Orthorhombic Ti5In from first principles

Ti5In was built from Ta5In (Cmmm) by replacing Ta by Ti.

Our DFT code relaxed the cell in r2SCAN, with our DFT code's soft PAW datasets, plane waves to 500 eV, Gaussian smearing of 0.1 eV. A copy was also relaxed with PBEsol (our DFT code).

Computing times, on virtual CPUs of a shared AMD EPYC server
Method | k-points | One run
r2SCAN (our DFT code) | 8×8×10 | 57 s on 1 CPU
PBEsol (our DFT code) | 8×8×10 | 39 s on 1 CPU
revTPSS (VASP) | 8×8×10 | not given
HSE06 (our DFT code) | 7×7×8 | 50 s on 6 CPUs
One run is the wall time to compute the 6-atom cell from scratch, at fixed geometry with those k-points, plus any analysis of its bands, orbitals and charges, which differs between methods.

The cell's proportions changed by 33% as it relaxed. The plasma energy is the unscreened one, from the bands' slopes on the Fermi surface, which was sampled on a fine grid of its own, and not on the k-mesh. It is not the plasmon's energy, which is shifted by transitions between bands. Among metals that have been measured, Drude fits to optical data mostly come within 10% of such values for simple and noble metals. They are up to about 40% lower for transition metals and their compounds, and lower still for strongly correlated ones. The mean over directions is a root mean square. The product ρλ of resistivity and mean free path follows from the Fermi surface alone, which was sampled on a fine grid of its own, and not on the k-mesh. It assumes one mean free path λ for all electrons, and gives neither ρ nor λ by itself. The smaller it is, the less resistivity a thin film's or wire's surfaces add. As a guide to real films it is rough: among metals that have been measured, fits to resistivity against thickness match it for some, and are larger for most, at times tenfold. The mean over directions is a harmonic one.

Formation energy (eV/atom): r2SCAN gives −0.111, PBEsol gives −0.105
Volume per atom (Å³): r2SCAN gives 17.83, PBEsol gives 17.26
Drude plasma energy (mean over directions), in eV: r2SCAN gives 2.74, PBEsol gives 2.95
Resistivity times mean free path, ρλ (mean over directions), in 10⁻¹⁶ Ω m²: r2SCAN gives 13.0, PBEsol gives 11.6

It has no band gap in r2SCAN, and the states at the Fermi level are mainly Ti d. It has none in HSE06 either.

At 0 K, r2SCAN finds no imaginary vibration in a supercell of 216 atoms.

The crystal is orthorhombic (Cmmm). Its primitive cell in extended XYZ format, in Å:
6
Lattice="2.0763 -6.2675 0 2.0763 6.2675 0 0 0 4.1097" pbc="T T T"
In 2.076 0 2.055
Ti 0 0 0
Ti 2.076 -2.153 0
Ti 2.076 2.153 0
Ti 2.076 -4.12 2.055
Ti 2.076 4.12 2.055